Relaxed structures: YSc2N3

In YSc2N3, one N atom in 12 (site 4 of 4) was replaced by C, O or S. All runs used one cell of 24 atoms, in which the atoms and the lattice relaxed.

YSc2N3 (P2/m), relaxed in r2SCAN (VASP):
{"group": "P2/m", "cell": {"a": 5.697, "b": 3.29, "c": 8.054, "beta": 90.08}, "sites": [["N", "1f", 0, 0.5, 0.5], ["N", "1g", 0.5, 0, 0.5], ["N", "2m", 0.1586, 0, 0.8417], ["N", "2n", 0.3259, 0.5, 0.1618], ["Sc", "1b", 0, 0.5, 0], ["Sc", "1d", 0.5, 0, 0], ["Sc", "2m", 0.1645, 0, 0.3282], ["Y", "2n", 0.3317, 0.5, 0.6694]]}

YSc2N3 (P2/m), relaxed in BLYP (SIESTA):
{"group": "P2/m", "cell": {"a": 5.77, "b": 3.333, "c": 8.157, "beta": 90.1}, "sites": [["N", "1f", 0, 0.5, 0.5], ["N", "1g", 0.5, 0, 0.5], ["N", "2m", 0.1581, 0, 0.8417], ["N", "2n", 0.3256, 0.5, 0.1615], ["Sc", "1b", 0, 0.5, 0], ["Sc", "1d", 0.5, 0, 0], ["Sc", "2m", 0.1641, 0, 0.3275], ["Y", "2n", 0.3316, 0.5, 0.669]]}

C substituting for N (site 4 of 4) in YSc2N3 (P2/m), 1 in 12, relaxed in r2SCAN (VASP):
24
Lattice="-5.71 -3.2995 0.0063 5.71 -3.2995 -0.0063 -0.009 3.2995 8.0853" pbc="T T T"
Sc 0.025 -4.949 0.024
Sc -2.858 -3.289 0.01
Sc 2.852 -3.31 0.003
N 1.861 -4.949 1.3
N -0.898 -3.294 1.295
N 1.847 -1.65 1.329
N -0.898 -0.005 1.295
Sc 0.938 -3.276 2.655
Y -1.897 -1.65 2.684
Y 3.812 -1.65 2.656
Sc 0.938 -0.024 2.655
N 2.837 -3.294 4.021
N 0.015 -1.65 4.013
N 5.697 -1.65 4.043
N 2.837 -0.005 4.021
Sc -0.945 -3.312 5.428
Y -3.839 -1.65 5.398
Y 1.887 -1.65 5.417
Sc -0.945 0.013 5.428
C -1.87 -1.65 6.775
N -4.812 -0.002 6.813
N 0.898 0.002 6.806
N -1.865 1.65 6.779
Sc -0.008 1.65 8.083

C substituting for N (site 4 of 4) in YSc2N3 (P2/m), 1 in 12, relaxed in PBEsol (Quantum ESPRESSO):
24
Lattice="-5.6577 -3.2692 0.0067 5.6577 -3.2692 -0.0067 -0.0095 3.2692 8.0106" pbc="T T T"
Sc 0.025 -4.904 0.023
Sc -2.832 -3.257 0.01
Sc 2.825 -3.282 0.004
N 1.842 -4.904 1.286
N -0.888 -3.264 1.278
N 1.827 -1.635 1.316
N -0.888 -0.005 1.278
Sc 0.931 -3.246 2.63
Y 3.777 -1.635 2.627
Sc 0.931 -0.023 2.63
Y -1.879 -1.635 2.656
N 2.81 -3.264 3.984
N 0.013 -1.635 3.979
N 5.642 -1.635 4.009
N 2.81 -0.005 3.984
Sc -0.935 -3.283 5.374
Y -3.803 -1.635 5.352
Y 1.871 -1.635 5.37
Sc -0.935 0.014 5.374
C -1.852 -1.635 6.716
N 0.888 0.002 6.747
N -1.848 1.635 6.72
N -4.77 -0.002 6.754
Sc -0.009 1.635 8.008

C substituting for N (site 4 of 4) in YSc2N3 (P2/m), 1 in 12, relaxed in BLYP (SIESTA):
24
Lattice="-5.7847 -3.3435 0.0071 5.7847 -3.3435 -0.0071 -0.0101 3.3435 8.1891" pbc="T T T"
Sc 0.028 -5.015 0.024
Sc 2.895 -3.352 -0.001
Sc -2.89 -3.335 0.006
N 1.883 -5.015 1.313
N -0.908 -3.339 1.311
N 1.866 -1.672 1.347
N -0.908 -0.005 1.311
Sc 0.951 -3.315 2.683
Y -1.923 -1.672 2.721
Y 3.866 -1.672 2.696
Sc 0.951 -0.029 2.683
N 2.868 -3.339 4.069
N 0.014 -1.672 4.064
N 5.764 -1.672 4.103
N 2.868 -0.005 4.069
Sc -0.953 -3.355 5.508
Y -3.889 -1.672 5.464
Y 1.912 -1.672 5.48
Sc -0.953 0.012 5.508
C -1.895 -1.672 6.866
N -4.88 -0.002 6.899
N 0.905 0.002 6.892
N -1.89 1.672 6.871
Sc -0.008 1.672 8.188

O substituting for N (site 4 of 4) in YSc2N3 (P2/m), 1 in 12, relaxed in r2SCAN (VASP):
24
Lattice="-5.6794 -3.289 0.0111 5.6794 -3.289 -0.0111 -0.0157 3.289 8.0446" pbc="T T T"
Sc 0.012 -4.933 0.015
Sc -2.868 -3.252 0.035
Sc 2.811 -3.326 0.024
N 4.766 -3.278 1.249
N 1.849 -4.933 1.276
N -0.913 -3.3 1.26
N 1.848 -1.644 1.294
Sc 0.929 -3.276 2.642
Y 3.786 -1.644 2.64
Sc 0.929 -0.013 2.642
Y -1.886 -1.644 2.669
N -2.831 -3.281 4.044
N -0.009 -1.644 4.023
N -2.831 -0.008 4.044
N -0.013 1.644 4.055
Sc -0.925 -3.33 5.365
Y -3.798 -1.644 5.394
Y 1.876 -1.644 5.384
Sc -0.925 0.041 5.365
O -1.863 -1.644 6.748
N -1.865 1.644 6.746
N -4.793 0.002 6.782
N 0.887 -0.002 6.77
Sc -0.024 1.644 8.04

O substituting for N (site 4 of 4) in YSc2N3 (P2/m), 1 in 12, relaxed in PBEsol (Quantum ESPRESSO):
24
Lattice="-5.6274 -3.2591 0.011 5.6274 -3.2591 -0.011 -0.0156 3.2591 7.9723" pbc="T T T"
Sc 0.01 -4.889 0.013
Sc 2.786 -3.295 0.022
Sc -2.842 -3.223 0.033
N -0.903 -3.27 1.245
N 4.725 -3.248 1.234
N 1.83 -4.889 1.263
N 1.829 -1.63 1.281
Sc 0.921 -3.247 2.619
Y -1.869 -1.63 2.641
Y 3.751 -1.63 2.614
Sc 0.921 -0.012 2.619
N -2.805 -3.251 4.007
N -0.008 -1.63 3.986
N -2.805 -0.008 4.007
N -0.012 1.63 4.018
Sc -0.918 -3.298 5.317
Y 1.859 -1.63 5.338
Sc -0.918 0.039 5.317
Y -3.762 -1.63 5.35
O -1.843 -1.63 6.689
N -4.751 0.002 6.725
N 0.877 -0.002 6.714
N -1.846 1.63 6.687
Sc -0.024 1.63 7.968

O substituting for N (site 4 of 4) in YSc2N3 (P2/m), 1 in 12, relaxed in BLYP (SIESTA):
24
Lattice="-5.7525 -3.3344 0.0144 5.7525 -3.3344 -0.0144 -0.0203 3.3344 8.1507" pbc="T T T"
Sc 0.011 -5.002 0.016
Sc 2.843 -3.378 0.025
Sc -2.909 -3.291 0.039
N 1.873 -5.002 1.283
N -0.922 -3.346 1.278
N 4.83 -3.323 1.264
N 1.866 -1.667 1.314
Sc 0.936 -3.314 2.669
Y -1.912 -1.667 2.711
Y 3.834 -1.667 2.673
Sc 0.936 -0.021 2.669
N -2.867 -3.326 4.1
N -0.005 -1.667 4.068
N -2.867 -0.008 4.1
N -0.022 1.667 4.119
Sc -0.937 -3.384 5.435
Sc -0.937 0.05 5.435
Y -3.848 -1.667 5.465
Y 1.895 -1.667 5.452
O -1.89 -1.667 6.84
N -1.891 1.667 6.838
N -4.858 0.001 6.874
N 0.894 -0.001 6.86
Sc -0.03 1.667 8.145

S substituting for N (site 4 of 4) in YSc2N3 (P2/m), 1 in 12, relaxed in r2SCAN (VASP):
24
Lattice="-5.7772 -3.3296 -0.0133 5.7772 -3.3296 0.0133 0.0187 3.3296 8.1482" pbc="T T T"
Sc 0.125 -4.994 0.117
Sc 2.806 -3.426 0.071
Sc -2.972 -3.233 0.058
N 1.909 -4.994 1.339
N -0.884 -3.325 1.318
N -0.884 -0.005 1.318
N 1.866 -1.665 1.352
Sc 0.942 -3.271 2.675
Y -1.898 -1.665 2.711
Y 3.847 -1.665 2.654
Sc 0.942 -0.059 2.675
N 0.034 -1.665 4.038
N -2.865 -3.335 4.07
N 5.746 -1.665 4.082
N -2.865 0.005 4.07
Sc -0.93 -3.44 5.348
Sc -0.93 0.111 5.348
Y -3.942 -1.665 5.363
Y 1.914 -1.665 5.468
S -1.841 -1.665 6.836
N -1.868 1.665 6.812
N -4.808 -0.005 6.871
N 0.969 0.005 6.884
Sc 0.014 1.665 8.139

S substituting for N (site 4 of 4) in YSc2N3 (P2/m), 1 in 12, relaxed in PBEsol (Quantum ESPRESSO):
24
Lattice="-5.721 -3.2977 -0.0133 5.721 -3.2977 0.0133 0.0187 3.2977 8.0713" pbc="T T T"
Sc 0.124 -4.946 0.115
Sc 2.78 -3.391 0.07
Sc -2.941 -3.204 0.057
N 1.888 -4.946 1.328
N -0.875 -3.293 1.3
N 1.846 -1.649 1.336
N -0.875 -0.005 1.3
Y 3.809 -1.649 2.626
Sc 0.934 -3.243 2.651
Y -1.88 -1.649 2.681
Sc 0.934 -0.055 2.651
N -2.836 -3.303 4.033
N 0.034 -1.649 4
N 5.691 -1.649 4.038
N -2.836 0.006 4.033
Sc -0.923 -3.406 5.297
Y -3.902 -1.649 5.318
Sc -0.923 0.108 5.297
Y 1.895 -1.649 5.42
N -1.848 1.649 6.749
S -1.82 -1.649 6.773
N -4.763 -0.005 6.81
N 0.958 0.005 6.823
Sc 0.015 1.649 8.063

S substituting for N (site 4 of 4) in YSc2N3 (P2/m), 1 in 12, relaxed in BLYP (SIESTA):
24
Lattice="-5.861 -3.3754 -0.0205 5.861 -3.3754 0.0205 0.0289 3.3754 8.2614" pbc="T T T"
Sc -3.034 -3.277 0.042
Sc 0.131 -5.063 0.129
Sc 2.827 -3.474 0.063
N 1.944 -5.063 1.344
N -0.874 -3.372 1.348
N -0.874 -0.004 1.348
N 1.894 -1.688 1.38
Sc 0.946 -3.302 2.703
Y -1.926 -1.688 2.743
Y 3.907 -1.688 2.693
Sc 0.946 -0.074 2.703
N -2.886 -3.381 4.135
N 0.048 -1.688 4.075
N -2.886 0.005 4.135
N 5.825 -1.688 4.162
Sc -0.963 -3.499 5.411
Y -3.995 -1.688 5.433
Sc -0.963 0.124 5.411
Y 1.934 -1.688 5.542
S -1.85 -1.688 6.931
N -1.883 1.688 6.896
N -4.848 -0.007 6.977
N 1.013 0.007 6.998
Sc 0.026 1.688 8.252
